Sr2Na4SeS3 (Cm)

This crystal was derived from SrAg2S2 (P-3m1) by replacing Ag by Na, then replacing 25% of the S by Se in an ordered pattern.

GPAW relaxed the cell in PBEsol, with GPAW's PBE PAW data sets, plane waves to 450 eV, Gaussian smearing of 0.02 eV. That geometry also served for the hybrid HSE06 (VASP). A copy was also relaxed with the machine-learned potential SevenNet-0.

Computing times, on virtual CPUs of a shared AMD EPYC server
Method | k-points | One run
PBEsol (GPAW) | 6×6×6 | 3.9 min on 6 CPUs
r2SCAN (VASP) | 6×6×6 | not given
DD-r2SCANH (VASP) | 3×3×3 | not given
HSE06 (VASP) | 3×3×3 | not given
RPA@r2SCAN (VASP) | n/a | not given
SevenNet-0 | n/a | under 1 s on 1 CPU
One run is the wall time to compute the 10-atom cell from scratch, at fixed geometry with those k-points, plus any analysis of its bands, orbitals and charges, which differs between methods. One run of DD-r2SCANH (VASP) leaves out the run for its permittivity. The RPA's time for a cell covers about twenty starts of its program, on the primitive cell and several k-meshes, which count as one run.

The formation energy's elemental references include the S8 molecule.

The crystal is monoclinic (Cm). Its primitive cell in POSCAR format:
Sr2Na4SeS3
1.0
-4.4503 0 0
0 7.7109 0.0023
2.2252 -3.8576 -7.262
Se S Sr Na
1 3 2 4
Direct
0.6155 0.9494 0.2311
0.1132 0.4461 0.2264
0.3842 0.0501 0.7684
0.8849 0.5523 0.7697
0.997 0.0013 0.9941
0.4981 0.4942 0.9963
0.8165 0.1526 0.6329
0.3159 0.6462 0.6319
0.1882 0.8461 0.3763
0.6865 0.3616 0.3729

Method | Band gap (eV) | Formation energy (eV/atom) | Volume per atom (Å³) | Bulk modulus (GPa)
PBEsol | 2.67 | −1.486 | 24.92 | n/a
HSE06 | 3.79 | n/a | n/a | n/a
SevenNet-0 | n/a | −1.477 | 25.93 | 34

In PBEsol the gap is direct in this ordered cell; the valence edge is mainly Se p and S p; the conduction edge is mainly S s and Na s. The hybrid DD-r2SCANH in the program VASP disagrees on the band gap, giving 4.74 eV.

At 0 K, SevenNet-0 finds no imaginary vibration in a supercell of 80 atoms. Its PBEsol energy of mixing from SrNa2S2 and SrNa2Se2 in the P-3m1 structure is +4 meV/atom. The RPA's numerical error is about 5 meV per atom in a crystal with a clear gap and 15 in one without, or at times three times that, so it doesn't resolve smaller differences. In RPA@r2SCAN (VASP), at the PBEsol geometry and so with some strain energy, this crystal's formation energy from the elements is −1.794 eV/atom, and its energy of mixing from SrNa2S2 and SrNa2Se2 in the P-3m1 structure is 0.9 meV/atom.